Computed properties of Fe2Co3Ga (Cmmm)

Fe2Co3Ga was derived from Fe2Co3Al (Cmmm) by replacing Al by Ga.

How was it computed?
GPAW relaxed the cell in PBEsol, with GPAW's PBE PAW data sets, plane waves to 650 eV, Gaussian smearing of 0.1 eV. That geometry also served for r2SCAN (GPAW) and r2SCAN-L (VASP). A copy was also relaxed with the machine-learned potential PET-OMat-S.

Computing times, on virtual CPUs of a shared Intel Xeon server
Method | k-points | One run
PBEsol (GPAW) | 11×11×14 | 6.1 min on 8 CPUs
r2SCAN (GPAW) | 11×11×14 | 15 min on 8 CPUs
r2SCAN-L (VASP) | 11×11×14 | not given
PET-OMat-S | n/a | under 1 s on 1 CPU
PBEsol+DMFT (w2dynamics) | 14×10×10 | not given
One run is the wall time to compute the 6-atom cell from scratch, at fixed geometry with those k-points, plus any analysis of its bands, orbitals and charges, which differs between methods. DMFT's k-points and times are for primitive cells, which can have fewer atoms, and one run covers its bands and all the iterations of its loop.

r2SCAN-L is an orbital-free form of r2SCAN, which takes the density's Laplacian in place of the kinetic energy density. The density of states is a broadened average over interpolated bands, and can be 20% or more from the value at the Fermi level itself. The spins were started parallel, and another order may lie lower.

Where are the atoms?
The crystal is orthorhombic (Cmmm). Its primitive cell in fractional coordinates:
a, b, c = 6.298, 6.298, 2.851 Å; α, β, γ = 90°, 90°, 143.12°
Ga 0 0 0
Fe 0.6662 0.3338 0
Fe 0.3338 0.6662 0
Co 0.5 0.5 0.5
Co 0.8287 0.1713 0.5
Co 0.1713 0.8287 0.5

What does the calculation predict?
Property | Method and value
Formation energy (eV/atom) | PBEsol gives −0.138, PET-OMat-S gives −0.144
Spin moment per atom (μB) | PBEsol gives 1.61, r2SCAN gives 1.67, r2SCAN-L gives 1.64
Volume per atom (Å³) | PBEsol gives 11.31, PET-OMat-S gives 11.68
Bulk modulus (GPa) | PET-OMat-S gives 176
Density of states at E_F (states/eV per atom) | PBEsol gives 0.46, r2SCAN gives 0.20, r2SCAN-L gives 0.31

It has no band gap in PBEsol, and the states at the Fermi level are mainly Fe d and Co d. Dynamical mean-field theory (PBEsol+DMFT in w2dynamics; U = 7.3 eV and J = 0.88 eV on Co d; U = 6.6 eV and J = 0.82 eV on Fe d) describes the paramagnet at 600 K. Such results depend on U and J. The paramagnet is a bad metal, in which d electrons of Fe scatter too strongly to form quasiparticles, so it has no mass enhancement. It has unscreened d moments of up to 2.5 μB.

What is known of its stability?
At 0 K, PET-OMat-S finds no imaginary vibration in a supercell of 12 atoms.